Relaxed structures: Li3N

One point defect at a time was put into strained Li3N: Li vacancy (2-fold site); H interstitial. The perfect cell has 32 atoms. Its lattice was held, and the atoms relaxed.

Li3N (P6/mmm), under +1% of biaxial strain in the (0001) plane, relaxed in PBE (our DFT code):
{"group": "P6/mmm", "cell": {"a": 3.671, "c": 3.861}, "sites": [["Li", "1b", 0, 0, 0.5], ["Li", "2c", "1/3", "2/3", 0], ["N", "1a", 0, 0, 0]]}

Li3N (P6/mmm), under +1% of biaxial strain in the (0001) plane, relaxed in LDA (SIESTA):
{"group": "P6/mmm", "cell": {"a": 3.671, "c": 3.826}, "sites": [["Li", "1b", 0, 0, 0.5], ["Li", "2c", "1/3", "2/3", 0], ["N", "1a", 0, 0, 0]]}

A neutral Li vacancy (2-fold site) in Li3N (P6/mmm), under +1% of biaxial strain in the (0001) plane, 32-atom cell, spin-polarized, relaxed in PBE (our DFT code):
{"group": "P6/mmm", "cell": {"a": 7.341, "c": 7.722}, "sites": [["Li", "1b", 0, 0, 0.5], ["Li", "3f", 0, 0.5, 0], ["Li", "3g", 0, 0.5, 0.5], ["Li", "4h", "1/3", "2/3", 0.2535], ["Li", "12o", 0.1662, 0.3324, 0.2437], ["N", "2e", 0, 0, 0.2573], ["N", "6i", 0, 0.5, 0.2489]]}

A neutral Li vacancy (2-fold site) in Li3N (P6/mmm), under +1% of biaxial strain in the (0001) plane, 32-atom cell, spin-polarized, relaxed in LDA (SIESTA):
{"group": "P6/mmm", "cell": {"a": 7.341, "c": 7.651}, "sites": [["Li", "1b", 0, 0, 0.5], ["Li", "3f", 0, 0.5, 0], ["Li", "3g", 0, 0.5, 0.5], ["Li", "4h", "1/3", "2/3", 0.2533], ["Li", "12o", 0.1661, 0.3321, 0.2436], ["N", "2e", 0, 0, 0.2561], ["N", "6i", 0, 0.5, 0.2489]]}

A neutral H interstitial in Li3N (P6/mmm), under +1% of biaxial strain in the (0001) plane, 32-atom cell, relaxed in PBE (our DFT code):
33
Lattice="-7.3413 0 0 3.6706 -6.3577 0 0 0 7.7218" pbc="T T T"
N 0.015 -6.349 0.01
N -1.838 -3.181 0.018
Li -3.662 -4.233 0.083
Li 0.015 -4.227 0.144
Li -5.514 -1.064 0.109
Li -1.818 -1.052 0.144
Li 0.017 -6.348 1.926
Li -3.638 -6.235 1.874
Li -5.383 -3.212 1.874
Li -1.823 -3.172 1.909
Li 0.312 -1.939 3.306
Li -1.77 -5.352 3.643
Li 1.9 -5.261 3.621
Li -3.684 -2.036 3.643
N -3.606 -6.321 3.817
N -5.442 -3.142 3.817
N 0.07 -6.317 3.871
N -1.835 -3.179 3.868
Li -3.645 -4.223 4.036
Li 0.111 -4.232 3.983
Li -1.774 -0.967 3.983
Li -5.429 -1.015 4.31
H -1.084 -2.745 4.456
Li 0.101 -6.3 5.812
Li 3.647 -6.335 5.769
Li 1.843 -3.21 5.769
Li -2.026 -3.289 5.884
Li -0.001 -2.12 7.525
Li -1.81 -5.314 7.615
Li 1.844 -5.293 7.594
Li -3.672 -2.089 7.615
N -3.661 -6.347 7.689
N -5.492 -3.175 7.689

A neutral H interstitial in Li3N (P6/mmm), under +1% of biaxial strain in the (0001) plane, 32-atom cell, relaxed in LDA (SIESTA):
33
Lattice="-7.3413 0 0 3.6706 -6.3577 0 0 0 7.6511" pbc="T T T"
N 0.014 -6.349 0.005
N -1.839 -3.181 0.021
Li -3.665 -4.235 0.086
Li 0.016 -4.228 0.13
Li -5.512 -1.063 0.083
Li -1.818 -1.051 0.13
Li 0.012 -6.351 1.906
Li -3.628 -6.24 1.858
Li -5.383 -3.201 1.858
Li -1.821 -3.171 1.902
Li 0.269 -1.964 3.277
Li -1.765 -5.34 3.631
Li 1.894 -5.264 3.587
Li -3.672 -2.037 3.631
N -3.605 -6.32 3.779
N 0.069 -6.318 3.831
N -1.805 -3.161 3.841
N -5.44 -3.141 3.779
Li 0.11 -4.226 3.948
Li -1.769 -0.971 3.948
Li -3.65 -4.226 3.982
Li -5.441 -1.022 4.213
H -1.056 -2.729 4.478
Li 3.658 -6.34 5.712
Li 1.844 -3.199 5.712
Li 0.089 -6.307 5.753
Li -2.044 -3.3 5.826
Li 1.845 -5.293 7.523
Li -0.004 -2.121 7.468
N -3.66 -6.348 7.617
Li -1.811 -5.311 7.557
N -5.492 -3.175 7.617
Li -3.67 -2.092 7.557
